Computed properties of HfZrS3Te (Pm)

The starting structure is that of HfS2 (P-3m1), with 1/4 of the S replaced by Te and 1/2 of the Hf replaced by Zr in one ordered arrangement.

How was it computed?
The geometry is from HSE06+D3 (VASP, 450 eV cutoff) under symmetry constraints. Single-point runs followed with TM (VASP). Values from r2SCAN+D3(BJ) (VASP) and rev-vdW-DF2 (VASP) follow a separate relaxation.

Computing times, on virtual CPUs of a shared Intel Xeon server
Method | k-points | One run
HSE06+D3 (VASP) | 2×3×2 | 7.2 min on 8 CPUs
rev-vdW-DF2 (VASP) | 4×8×4 | 2.2 min on 6 CPUs
r2SCAN+D3(BJ) (VASP) | 4×8×4 | 2.2 min on 8 CPUs
TM (VASP) | 4×8×4 | 2.7 min on 6 CPUs
One run is the wall time to compute the 12-atom cell from scratch, at fixed geometry with those k-points, plus any analysis of its bands, orbitals and charges, which differs between methods. Semilocal runs correct the energies, forces and stresses of HSE06+D3 (VASP) for a coarse k-mesh, and a single run's time leaves them out.

Spin-orbit coupling is left out of the properties listed below, though the crystal holds Te. The formation energy's elemental references include the S8 molecule. HSE06+D3 (VASP): In tests on layered crystals, this functional mostly had a layer's own lattice within 1%, but put the layers 2 to 3% too far apart. TM is Tao and Mo's meta-GGA, which comes from an expansion of the density matrix. TM typically makes a semiconductor's gap 1.0 eV too narrow. The HSE06+D3 k-mesh is coarse, which can put its gap about 0.1 eV off. The density of states is a broadened average over interpolated bands, and can be 20% or more from the value at the Fermi level itself.

Where are the atoms?
The crystal is monoclinic (Pm). Its primitive cell in POSCAR format:
HfZrS3Te
1.0
9.0534 0 0.1496
0 3.7238 0
-0.2146 0 9.0508
S Zr Te Hf
6 2 2 2
Direct
0.7199 0.5 0.0489
0.2671 0.5 0.9401
0.4724 0 0.3061
0.0275 0 0.1821
0.2202 0.5 0.5502
0.9618 0 0.8036
0.7479 0 0.2369
0.2355 0 0.7467
0.5513 0 0.7277
0.8105 0.5 0.4706
0.9959 0.5 0.995
0.49 0.5 0.4922

What does the calculation predict?
Band gap (eV): HSE06+D3 gives 0.48, r2SCAN+D3(BJ) gives 0.14, TM gives 0.02, rev-vdW-DF2 gives 0.00
Formation energy (eV/atom): r2SCAN+D3(BJ) gives −1.649, rev-vdW-DF2 gives −1.490
Volume per atom (Å³): HSE06+D3 gives 25.44, r2SCAN+D3(BJ) gives 24.99, rev-vdW-DF2 gives 24.47
Density of states within 0.4 eV of E_F (states/eV per atom): rev-vdW-DF2 gives 0.22

In HSE06+D3 the valence edge is mainly Te p.